Relaxed structures: WAlO4

The Al and W atoms of WAlO4 were arranged in different patterns on the sites that they share. All patterns used one cell of 24 atoms with 8 of these sites, and the atoms and the lattice relaxed.

WAlO4 (C2/m), relaxed in r2SCAN (VASP):
{"group": "C2/m", "cell": {"a": 9.12, "b": 5.734, "c": 4.565, "beta": 92.31}, "sites": [["Al", "4i", 0.2399, 0, 0.5102], ["O", "4i", 0.0983, 0, 0.7992], ["O", "4i", 0.1152, 0.5, 0.777], ["O", "8j", 0.1507, 0.2539, 0.3029], ["W", "4g", 0, 0.2715, 0]]}

WAlO4 (I41/a), relaxed in r2SCAN (VASP):
{"group": "I4_1/a", "origin": 2, "cell": {"a": 9.107, "c": 5.874}, "sites": [["Al", "8c", 0, 0, 0], ["O", "16f", 0.0954, 0.099, 0.7588], ["O", "16f", 0.0998, 0.0969, 0.2493], ["W", "8d", 0, 0, 0.5]]}

WAlO4 (I41/a), relaxed in PBEsol (VASP):
{"group": "I4_1/a", "origin": 2, "cell": {"a": 9.106, "c": 5.876}, "sites": [["Al", "8d", 0, 0, 0.5], ["O", "16f", 0.0958, 0.4008, 0.2576], ["O", "16f", 0.0997, 0.4028, 0.7499], ["W", "8c", 0, 0, 0]]}

WAlO4 (Cm), relaxed in r2SCAN (VASP):
{"group": "Cm", "cell": {"a": 13.009, "b": 5.77, "c": 9.186, "beta": 134.91}, "sites": [["Al", "2a", 0.2397, 0, 0.479], ["Al", "2a", 0.2456, 0, 0.0017], ["Al", "4b", 0.4996, 0.2496, 0.5014], ["O", "2a", 0.0945, 0, 0.1933], ["O", "2a", 0.0947, 0, 0.6972], ["O", "2a", 0.1063, 0.5, 0.7057], ["O", "2a", 0.112, 0.5, 0.2237], ["O", "2a", 0.3829, 0, 0.7654], ["O", "2a", 0.399, 0, 0.3052], ["O", "2a", 0.4038, 0.5, 0.2972], ["O", "2a", 0.4044, 0.5, 0.8118], ["O", "4b", 0.1514, 0.2644, 0.0018], ["O", "4b", 0.1526, 0.2528, 0.5012], ["O", "4b", 0.3472, 0.2526, 0.5005], ["O", "4b", 0.3482, 0.2326, 0.9996], ["W", "2a", 0.2567, 0.5, 0.5156], ["W", "2a", 0.2621, 0.5, 0.0023], ["W", "4b", 0.0002, 0.2797, 0.9966]]}

WAlO4 (Cm), relaxed in PBEsol (VASP):
{"group": "Cm", "cell": {"a": 12.993, "b": 5.773, "c": 9.177, "beta": 134.8}, "sites": [["Al", "2a", 0.2539, 0.5, 0.5094], ["Al", "2a", 0.2598, 0.5, 0.9994], ["Al", "4b", 0.0003, 0.2502, 0.5019], ["O", "2a", 0.0942, 0, 0.0011], ["O", "2a", 0.0956, 0, 0.4893], ["O", "2a", 0.1015, 0.5, 0.5062], ["O", "2a", 0.116, 0.5, 0.999], ["O", "2a", 0.3895, 0, 0.0015], ["O", "2a", 0.3952, 0, 0.4946], ["O", "2a", 0.4042, 0.5, 0.5072], ["O", "2a", 0.4054, 0.5, 0.0035], ["O", "4b", 0.1514, 0.2644, 0.3014], ["O", "4b", 0.1527, 0.2465, 0.8056], ["O", "4b", 0.3469, 0.2467, 0.1959], ["O", "4b", 0.349, 0.2351, 0.7002], ["W", "2a", 0.24, 0, 0.4819], ["W", "2a", 0.2432, 0, 0.0018], ["W", "4b", 0.0003, 0.2779, 0.9975]]}
